Relaxed structures: Au2Ag6Sb

In Au2Ag6Sb, every Sb atom was replaced by P, As or Bi. Each began in the structure of Au2Ag6Sb, and the atoms and the lattice relaxed within its symmetry.

Au2Ag6Sb (Immm), relaxed in PBEsol (our DFT code):
{"group": "Immm", "cell": {"a": 3.0, "b": 8.685, "c": 12.169}, "sites": [["Ag", "4g", 0, 0.3364, 0], ["Ag", "8l", 0, 0.3306, 0.3286], ["Au", "4i", 0, 0, 0.336], ["Sb", "2a", 0, 0, 0]]}

Au2Ag6Sb (Immm), relaxed in BEEF-vdW (VASP):
{"group": "Immm", "cell": {"a": 3.078, "b": 8.988, "c": 12.68}, "sites": [["Ag", "4g", 0, 0.337, 0], ["Ag", "8l", 0, 0.3305, 0.3285], ["Au", "4i", 0, 0, 0.336], ["Sb", "2a", 0, 0, 0]]}

Au2Ag6Sb (Immm), relaxed in HSE06 (our DFT code):
{"group": "Immm", "cell": {"a": 3.039, "b": 8.818, "c": 12.453}, "sites": [["Ag", "4g", 0, 0.3373, 0], ["Ag", "8l", 0, 0.3312, 0.3282], ["Au", "4i", 0, 0, 0.3366], ["Sb", "2a", 0, 0, 0]]}

Au2Ag6P (Immm), unstable to distortion according to a learned potential, relaxed in PBEsol (our DFT code):
{"group": "Immm", "cell": {"a": 2.828, "b": 8.532, "c": 12.343}, "sites": [["Ag", "4g", 0, 0.3293, 0], ["Ag", "8l", 0, 0.3353, 0.3343], ["Au", "4i", 0, 0, 0.3354], ["P", "2a", 0, 0, 0]]}

Au2Ag6P (Immm), unstable to distortion according to a learned potential, relaxed in BEEF-vdW (VASP):
{"group": "Immm", "cell": {"a": 2.918, "b": 8.828, "c": 12.76}, "sites": [["Ag", "4g", 0, 0.3297, 0], ["Ag", "8l", 0, 0.3355, 0.3344], ["Au", "4i", 0, 0, 0.3351], ["P", "2a", 0, 0, 0]]}

Au2Ag6P (Immm), unstable to distortion according to a learned potential, relaxed in HSE06 (our DFT code):
{"group": "Immm", "cell": {"a": 2.856, "b": 8.665, "c": 12.644}, "sites": [["Ag", "4g", 0, 0.3295, 0], ["Ag", "8l", 0, 0.3355, 0.3336], ["Au", "4i", 0, 0, 0.336], ["P", "2a", 0, 0, 0]]}

Au2Ag6As (Immm), relaxed in PBEsol (our DFT code):
{"group": "Immm", "cell": {"a": 2.852, "b": 8.597, "c": 12.401}, "sites": [["Ag", "4g", 0, 0.332, 0], ["Ag", "8l", 0, 0.3332, 0.3321], ["As", "2a", 0, 0, 0], ["Au", "4i", 0, 0, 0.3353]]}

Au2Ag6As (Immm), relaxed in BEEF-vdW (VASP):
{"group": "Immm", "cell": {"a": 2.956, "b": 8.895, "c": 12.794}, "sites": [["Ag", "4g", 0, 0.3325, 0], ["Ag", "8l", 0, 0.3333, 0.332], ["As", "2a", 0, 0, 0], ["Au", "4i", 0, 0, 0.3352]]}

Au2Ag6As (Immm), relaxed in HSE06 (our DFT code):
{"group": "Immm", "cell": {"a": 2.882, "b": 8.728, "c": 12.7}, "sites": [["Ag", "4g", 0, 0.3321, 0], ["Ag", "8l", 0, 0.3337, 0.3315], ["As", "2a", 0, 0, 0], ["Au", "4i", 0, 0, 0.336]]}

Au2Ag6Bi (Immm), relaxed in PBEsol (our DFT code):
{"group": "Immm", "cell": {"a": 3.058, "b": 8.819, "c": 12.065}, "sites": [["Ag", "4g", 0, 0.3404, 0], ["Ag", "8l", 0, 0.3275, 0.327], ["Au", "4i", 0, 0, 0.3345], ["Bi", "2a", 0, 0, 0]]}

Au2Ag6Bi (Immm), relaxed in BEEF-vdW (VASP):
{"group": "Immm", "cell": {"a": 3.159, "b": 9.168, "c": 12.491}, "sites": [["Ag", "4g", 0, 0.3412, 0], ["Ag", "8l", 0, 0.3266, 0.3272], ["Au", "4i", 0, 0, 0.3341], ["Bi", "2a", 0, 0, 0]]}

Au2Ag6Bi (Immm), relaxed in HSE06 (our DFT code):
{"group": "Immm", "cell": {"a": 3.1, "b": 8.943, "c": 12.363}, "sites": [["Ag", "4g", 0, 0.3409, 0], ["Ag", "8l", 0, 0.3287, 0.3264], ["Au", "4i", 0, 0, 0.3355], ["Bi", "2a", 0, 0, 0]]}

Au2Ag6As (Immm), held on the lattice of Au2Ag6Sb, relaxed in r2SCAN (our DFT code):
{"group": "Immm", "cell": {"a": 3.028, "b": 8.771, "c": 12.418}, "sites": [["Ag", "4g", 0, 0.3342, 0], ["Ag", "8l", 0, 0.3332, 0.3311], ["As", "2a", 0, 0, 0], ["Au", "4i", 0, 0, 0.3359]]}

Au2Ag6As (Immm), held on the lattice of Au2Ag6Sb, relaxed in PBEsol (our DFT code):
{"group": "Immm", "cell": {"a": 3.0, "b": 8.685, "c": 12.169}, "sites": [["Ag", "4g", 0, 0.3337, 0], ["Ag", "8l", 0, 0.3335, 0.332], ["As", "2a", 0, 0, 0], ["Au", "4i", 0, 0, 0.3353]]}

Au2Ag6As (Immm), held on the lattice of Au2Ag6Sb, relaxed in BEEF-vdW (VASP):
{"group": "Immm", "cell": {"a": 3.078, "b": 8.988, "c": 12.68}, "sites": [["Ag", "4g", 0, 0.3339, 0], ["Ag", "8l", 0, 0.3335, 0.3321], ["As", "2a", 0, 0, 0], ["Au", "4i", 0, 0, 0.3352]]}

Au2Ag6As (Immm), held on the lattice of Au2Ag6Sb, relaxed in HSE06 (our DFT code):
{"group": "Immm", "cell": {"a": 3.039, "b": 8.819, "c": 12.453}, "sites": [["Ag", "4g", 0, 0.3344, 0], ["Ag", "8l", 0, 0.3341, 0.3317], ["As", "2a", 0, 0, 0], ["Au", "4i", 0, 0, 0.336]]}
